Relaxed structures: BN

Shear strain was applied to BN between [11-20] and [0001]. The strain is the decrease of the right angle between them, in hundredths of a radian. Only the atoms relaxed in the strained cells.

BN (P63/mmc), +1.2% shear strain between [11-20] and [0001], relaxed in r2SCAN+rVV10 (our DFT code) (doubtful):
{"group": "C2/c", "cell": {"a": 2.501, "b": 4.331, "c": 6.525, "beta": 90.69}, "sites": [["B", "4e", 0, 0.3332, 0.75], ["N", "4e", 0, 0.3334, 0.25]]}

BN (P63/mmc), +1.2% shear strain between [11-20] and [0001], relaxed in rVV10 (our DFT code):
{"group": "C2/c", "cell": {"a": 2.517, "b": 4.359, "c": 6.641, "beta": 90.69}, "sites": [["B", "4e", 0, 0.3333, 0.75], ["N", "4e", 0, 0.3334, 0.25]]}

BN (P63/mmc), +1.2% shear strain between [11-20] and [0001], relaxed in LDA (VASP):
{"group": "C2/c", "cell": {"a": 2.492, "b": 4.316, "c": 6.426, "beta": 90.69}, "sites": [["B", "4e", 0, 0.3332, 0.75], ["N", "4e", 0, 0.3334, 0.25]]}

BN (P63/mmc), +2.4% shear strain between [11-20] and [0001], relaxed in r2SCAN+rVV10 (our DFT code) (doubtful):
{"group": "C2/c", "cell": {"a": 2.501, "b": 4.331, "c": 6.526, "beta": 91.38}, "sites": [["B", "4e", 0, 0.333, 0.75], ["N", "4e", 0, 0.3337, 0.25]]}

BN (P63/mmc), +2.4% shear strain between [11-20] and [0001], relaxed in rVV10 (our DFT code):
{"group": "C2/c", "cell": {"a": 2.517, "b": 4.359, "c": 6.641, "beta": 91.38}, "sites": [["B", "4e", 0, 0.3332, 0.75], ["N", "4e", 0, 0.3335, 0.25]]}

BN (P63/mmc), +2.4% shear strain between [11-20] and [0001], relaxed in LDA (VASP):
{"group": "C2/c", "cell": {"a": 2.492, "b": 4.316, "c": 6.426, "beta": 91.38}, "sites": [["B", "4e", 0, 0.3329, 0.75], ["N", "4e", 0, 0.3338, 0.25]]}

BN (P63/mmc), +3.6% shear strain between [11-20] and [0001], relaxed in r2SCAN+rVV10 (our DFT code) (doubtful):
{"group": "C2/c", "cell": {"a": 2.501, "b": 4.331, "c": 6.526, "beta": 92.06}, "sites": [["B", "4e", 0, 0.3326, 0.75], ["N", "4e", 0, 0.3341, 0.25]]}

BN (P63/mmc), +3.6% shear strain between [11-20] and [0001], relaxed in rVV10 (our DFT code):
{"group": "C2/c", "cell": {"a": 2.517, "b": 4.359, "c": 6.642, "beta": 92.06}, "sites": [["B", "4e", 0, 0.333, 0.75], ["N", "4e", 0, 0.3337, 0.25]]}

BN (P63/mmc), +3.6% shear strain between [11-20] and [0001], relaxed in LDA (VASP):
{"group": "C2/c", "cell": {"a": 2.492, "b": 4.316, "c": 6.427, "beta": 92.06}, "sites": [["B", "4e", 0, 0.3323, 0.75], ["N", "4e", 0, 0.3343, 0.25]]}
